Relaxed structures: In3AlO6

A uniaxial stress strained In3AlO6 along [1-100]. Positive strain is tensile. The atoms and the rest of the lattice relaxed, so that the only stress is the imposed one.

In3AlO6 (R3), -0.75% uniaxial strain along [1-100], relaxed in PBEsol (VASP):
10
Lattice="-1.5258 -4.6962 -2.673 3.0614 -4.7014 0.0035 -1.5258 -4.7002 2.68" pbc="T T T"
O 0.275 -5.969 -1.871
O -1.714 -8.204 -0.992
O 1.718 -8.207 -1.002
Al 0.012 -11.969 0.009
In 0.002 -8.956 0.01
In 0.008 -5.034 0.002
In -0.003 -1.995 -0.002
O -1.737 -5.972 0.707
O 1.475 -5.973 1.185
O 0.012 -8.211 2.008

In3AlO6 (R3), +0.75% uniaxial strain along [1-100], relaxed in PBEsol (VASP):
10
Lattice="-1.5557 -4.6829 -2.6638 3.1009 -4.6774 -0.0034 -1.5557 -4.679 2.657" pbc="T T T"
O 0.272 -5.949 -1.871
O -1.75 -8.177 -0.994
O 1.733 -8.174 -1.005
Al -0.012 -11.922 -0.009
In -0.003 -8.915 -0.01
In -0.009 -5.018 -0.001
In 0.003 -1.981 0.002
O -1.777 -5.945 0.69
O 1.491 -5.945 1.161
O 0 -8.17 1.985

In3AlO6 (R3), +1.5% uniaxial strain along [1-100], relaxed in PBEsol (VASP):
10
Lattice="-1.571 -4.6771 -2.659 3.1203 -4.666 -0.0066 -1.5709 -4.6694 2.6454" pbc="T T T"
O 0.27 -5.94 -1.87
O -1.768 -8.165 -0.995
O 1.74 -8.16 -1.006
Al -0.025 -11.901 -0.017
In -0.006 -8.896 -0.02
In -0.018 -5.011 -0.003
In 0.006 -1.974 0.005
O -1.798 -5.933 0.682
O 1.498 -5.932 1.15
O -0.007 -8.151 1.973

In3AlO6 (R3), +1.5% uniaxial strain along [1-100], other dimensions held, relaxed in PBEsol (VASP):
10
Lattice="-1.5637 -4.6893 -2.6685 3.1275 -4.6893 0 -1.5637 -4.6893 2.6685" pbc="T T T"
O 0.278 -5.959 -1.873
O -1.753 -8.19 -0.991
O 1.75 -8.191 -1.001
Al -0.004 -11.947 0
In 0.006 -8.936 -0.005
In -0.006 -5.031 0.004
In 0.005 -1.987 0.005
O -1.788 -5.954 0.699
O 1.508 -5.959 1.167
O 0.004 -8.186 1.994
